Relaxed structures: MnFe7N2

One point defect at a time was put into MnFe7N2: N vacancy; Fe-on-N antisite; Mn vacancy. The perfect cell has 40 atoms. Its lattice was held, and the atoms relaxed.

A neutral N vacancy in MnFe7N2 (P4/mmm), 40-atom cell, spin-polarized, relaxed in PBE:
{"group": "I4mm", "cell": {"a": 7.619, "c": 15.153}, "sites": [["Fe", "2a", 0, 0, 0.0031], ["Fe", "2a", 0, 0, 0.2657], ["Fe", "2a", 0, 0, 0.488], ["Fe", "2a", 0, 0, 0.7472], ["Fe", "4b", 0, 0.5, 0.2504], ["Fe", "4b", 0, 0.5, 0.4991], ["Fe", "8c", 0.2456, 0.2456, 0.0004], ["Fe", "8d", 0, 0.2444, 0.3787], ["Fe", "8d", 0, 0.2486, 0.1246], ["Fe", "8d", 0, 0.2489, 0.6166], ["Fe", "8d", 0, 0.2501, 0.8786], ["Mn", "8c", 0.2474, 0.2474, 0.7499], ["N", "2a", 0, 0, 0.1324], ["N", "2a", 0, 0, 0.6203], ["N", "2a", 0, 0, 0.8749], ["N", "4b", 0, 0.5, 0.1251], ["N", "4b", 0, 0.5, 0.3744]]}

A neutral Fe-on-N antisite in MnFe7N2 (P4/mmm), 40-atom cell, spin-polarized, relaxed in PBE:
{"group": "I4mm", "cell": {"a": 7.619, "c": 15.153}, "sites": [["Fe", "2a", 0, 0, 0.2144], ["Fe", "2a", 0, 0, 0.3399], ["Fe", "2a", 0, 0, 0.5003], ["Fe", "2a", 0, 0, 0.7437], ["Fe", "2a", 0, 0, 0.9835], ["Fe", "4b", 0, 0.5, 0.006], ["Fe", "4b", 0, 0.5, 0.2538], ["Fe", "8c", 0.2436, 0.2436, 0.0016], ["Fe", "8d", 0, 0.2503, 0.6227], ["Fe", "8d", 0, 0.2523, 0.1168], ["Fe", "8d", 0, 0.2528, 0.8719], ["Fe", "8d", 0, 0.2606, 0.4047], ["Mn", "8c", 0.2322, 0.2322, 0.2572], ["N", "2a", 0, 0, 0.0985], ["N", "2a", 0, 0, 0.6221], ["N", "2a", 0, 0, 0.8625], ["N", "4b", 0, 0.5, 0.1302], ["N", "4b", 0, 0.5, 0.378]]}

A neutral Mn vacancy in MnFe7N2 (P4/mmm), 40-atom cell, spin-polarized, relaxed in PBE:
{"group": "I4/mmm", "cell": {"a": 7.619, "c": 15.153}, "sites": [["Fe", "4d", 0, 0.5, 0.25], ["Fe", "4e", 0, 0, 0.2507], ["Fe", "8f", 0.25, 0.25, 0.25], ["Fe", "8h", 0.248, 0.248, 0], ["Fe", "16n", 0, 0.2498, 0.1289], ["Fe", "16n", 0, 0.2498, 0.3715], ["Mn", "2b", 0, 0, 0.5], ["Mn", "4c", 0, 0.5, 0], ["N", "16m", 0.2484, 0.2484, 0.124]]}
